Au4CuIn (C2/m)

Au4CuIn was modelled from Au4AgIn (C2/m) by replacing Ag by Cu.

Method
Structure relaxed by r2SCAN in a DFT program. Relaxed separately: PBEsol.

Computing times, on virtual CPUs of a shared AMD EPYC server
Method | k-points | One run
r2SCAN | 10×10×9 | 2.7 min on 1 CPU
PBEsol | 10×10×9 | 98 s on 1 CPU
r2SCAN+SOC | 10×10×9 | 98 s on 4 CPUs
HSE06 | 8×8×7 | 52 s on 8 CPUs
One run is the wall time to compute the 6-atom cell from scratch, at fixed geometry with those k-points, plus any analysis of its bands, orbitals and charges, which differs between methods.

The plasma energy is the unscreened one, from the bands' slopes on the Fermi surface, which was sampled on a fine grid of its own, and not on the k-mesh. It is not the plasmon's energy, which is shifted by transitions between bands. Among metals that have been measured, Drude fits to optical data mostly come within 10% of such values for simple and noble metals. They are up to about 40% lower for transition metals and their compounds, and lower still for strongly correlated ones. The mean over directions is a root mean square. Spin-orbit coupling can matter with Au: in tests on metals with 5d elements, it lowered the plasma energy by 5% typically and 17% at most. The product ρλ of resistivity and mean free path follows from the Fermi surface alone, which was sampled on a fine grid of its own, and not on the k-mesh. It assumes one mean free path λ for all electrons, and gives neither ρ nor λ by itself. The smaller it is, the less resistivity a thin film's or wire's surfaces add. As a guide to real films it is rough: among metals that have been measured, fits to resistivity against thickness match it for some, and are larger for most, at times tenfold. The mean over directions is a harmonic one. Spin-orbit coupling can matter with Au: in tests on W and Pt, it raised ρλ by 10 to 25%.

Structure
The crystal is monoclinic, C2/m (No. 12), with a = 4.887 Å, b = 9.081 Å, c = 4.828 Å, β = 105.6°. Its sites are Cu 2a (0, 0, 0); In 2d (0, 1/2, 1/2); Au 4g (0, 0.336, 0), 4h (0, 0.159, 1/2).

Properties
Property | Method and value
Formation energy (eV/atom) | r2SCAN gives −0.080, PBEsol gives −0.075
Volume per atom (Å³) | r2SCAN gives 17.20, PBEsol gives 16.76
Drude plasma energy (mean over directions), in eV | r2SCAN gives 8.25, PBEsol gives 8.08
Resistivity times mean free path, ρλ (mean over directions), in 10⁻¹⁶ Ω m² | r2SCAN gives 9.05, PBEsol gives 8.94

It has no band gap in r2SCAN. It has none in HSE06 either.

Stability
At 0 K, the machine-learned potential PET-OMat-S finds no imaginary vibration in a supercell of 48 atoms.